Hexagonal Zr6FeGaSn from first principles

This crystal was derived from Zr6FeGa2 (P-62m) by replacing 50% of the Ga by Sn in an ordered pattern.

Method
Structure relaxed by r2SCAN in the program VASP. Also run on that structure: LDA (VASP). Relaxed separately: PBEsol (GPAW) and the machine-learned potential PET-OMat-S.

Computing times, on virtual CPUs of a shared AMD EPYC server
Method | k-points | One run
r2SCAN (VASP) | 5×5×10 | not given
r2SCAN (GPAW) | 5×5×10 | 5.4 min on 8 CPUs
PBEsol (GPAW) | 5×5×10 | 3.4 min on 4 CPUs
LDA (VASP) | 5×5×10 | not given
PET-OMat-S | n/a | under 1 s on 1 CPU
One run is the wall time to compute the 9-atom cell from scratch, at fixed geometry with those k-points, plus any analysis of its bands, orbitals and charges, which differs between methods.

The properties listed below are for a state with no moment on Fe. The density of states is a broadened average over interpolated bands, and can be 20% or more from the value at the Fermi level itself. A review of the runs doubts the density of states from r2SCAN (VASP), PBEsol (GPAW) and LDA (VASP), as the average over energy may be far from the value at the Fermi level itself, and can even change the other way.

Properties
Property | Method and value
Formation energy (eV/atom) | r2SCAN gives −0.370, PBEsol gives −0.437, PET-OMat-S gives −0.398
Volume per atom (Å³) | r2SCAN gives 20.61, PBEsol gives 19.89, PET-OMat-S gives 20.70
Bulk modulus (GPa) | PET-OMat-S gives 102
Density of states within 0.4 eV of E_F (states/eV per atom) | r2SCAN gives 0.98, PBEsol gives 1.02, LDA gives 1.07

It has no band gap in r2SCAN, and the states at the Fermi level are mainly Zr d.

Stability
At 0 K, PET-OMat-S finds no imaginary vibration in a supercell of 36 atoms.

Structure
Hexagonal, P-6 (No. 174), with a = 7.946 Å, c = 3.392 Å
Fe 1a (0, 0, 0)
Sn 1d (1/3, 2/3, 1/2)
Ga 1f (2/3, 1/3, 1/2)
Zr 3j (0.4063, 0.0145, 0), 3k (0.2437, 0.2422, 1/2)